Relaxed structures: WReO6

One point defect at a time was put into WReO6: O vacancy (site 2 of 6); O vacancy (site 6 of 6). The perfect cell has 24 atoms. Its lattice was held, and the atoms relaxed.

A neutral O vacancy (site 2 of 6) in WReO6 (Cmmm), 24-atom cell, relaxed in r2SCAN (VASP):
23
Lattice="-7.3666 0 0 3.6833 6.3849 0 0 0 -7.578" pbc="T T T"
O -3.683 0.011 -5.701
O -5.481 3.218 -5.723
O -1.885 3.218 -5.723
W -3.683 0.028 -3.789
O -5.002 1.421 -3.789
O -2.364 1.421 -3.789
O 0 2.809 -3.789
Re -1.852 3.229 -3.789
Re 1.852 3.229 -3.789
O -3.683 3.678 -3.789
O -1.329 5.033 -3.789
O 1.329 5.033 -3.789
O -3.683 0.011 -1.877
O -5.481 3.218 -1.855
O -1.885 3.218 -1.855
Re -3.683 0.023 0
O -4.94 1.414 0
O -2.427 1.414 0
O 0 2.372 0
W -1.684 3.14 0
W 1.684 3.14 0
O -1.302 4.961 0
O 1.302 4.961 0

A neutral O vacancy (site 2 of 6) in WReO6 (Cmmm), 24-atom cell, relaxed in PBEsol (VASP):
23
Lattice="-7.3733 0 0 3.6867 6.3898 0 0 0 -7.5775" pbc="T T T"
O -3.687 0.013 -5.699
O -5.497 3.22 -5.716
O -1.876 3.22 -5.716
W -3.687 0.031 -3.789
O -5.004 1.419 -3.789
O -2.369 1.419 -3.789
O 0 2.815 -3.789
Re -1.851 3.232 -3.789
Re 1.851 3.232 -3.789
O -3.687 3.669 -3.789
O -1.326 5.039 -3.789
O 1.326 5.039 -3.789
O -3.687 0.013 -1.879
O -5.497 3.22 -1.862
O -1.876 3.22 -1.862
Re -3.687 0.021 0
O -4.942 1.418 0
O -2.431 1.418 0
O 0 2.374 0
W -1.686 3.144 0
W 1.686 3.144 0
O -1.293 4.964 0
O 1.293 4.964 0

A neutral O vacancy (site 6 of 6) in WReO6 (Cmmm), 24-atom cell, relaxed in r2SCAN (VASP):
23
Lattice="-7.3666 0 0 3.6833 6.3849 0 0 0 -7.578" pbc="T T T"
O -3.683 0.004 -5.685
O -5.511 3.211 -5.654
O -1.855 3.211 -5.654
W -3.683 0.038 -3.789
O -4.958 1.423 -3.789
O -2.409 1.423 -3.789
O 0 2.425 -3.789
Re -1.694 3.161 -3.789
Re 1.694 3.161 -3.789
O -1.327 4.967 -3.789
O 1.327 4.967 -3.789
O -3.683 0.004 -1.893
O -5.511 3.211 -1.924
O -1.855 3.211 -1.924
Re -3.683 0.003 0
O -4.979 1.387 0
O -2.387 1.387 0
O 0 2.779 0
W -5.509 3.211 0
W -1.858 3.211 0
O -3.683 3.718 0
O -1.31 5.057 0
O 1.31 5.057 0

A neutral O vacancy (site 6 of 6) in WReO6 (Cmmm), 24-atom cell, relaxed in PBEsol (VASP):
23
Lattice="-7.3733 0 0 3.6867 6.3898 0 0 0 -7.5775" pbc="T T T"
O -3.687 0.003 -5.687
O -5.506 3.21 -5.654
O -1.867 3.21 -5.654
W -3.687 0.003 -3.789
O -4.949 1.423 -3.789
O -2.424 1.423 -3.789
O 0 2.477 -3.789
Re -1.728 3.153 -3.789
Re 1.728 3.153 -3.789
O -1.32 4.965 -3.789
O 1.32 4.965 -3.789
O -3.687 0.003 -1.89
O -5.506 3.21 -1.923
O -1.867 3.21 -1.923
Re -3.687 0.019 0
O -4.982 1.392 0
O -2.392 1.392 0
O 0 2.787 0
W -1.856 3.225 0
W 1.856 3.225 0
O -3.687 3.711 0
O -1.306 5.058 0
O 1.306 5.058 0
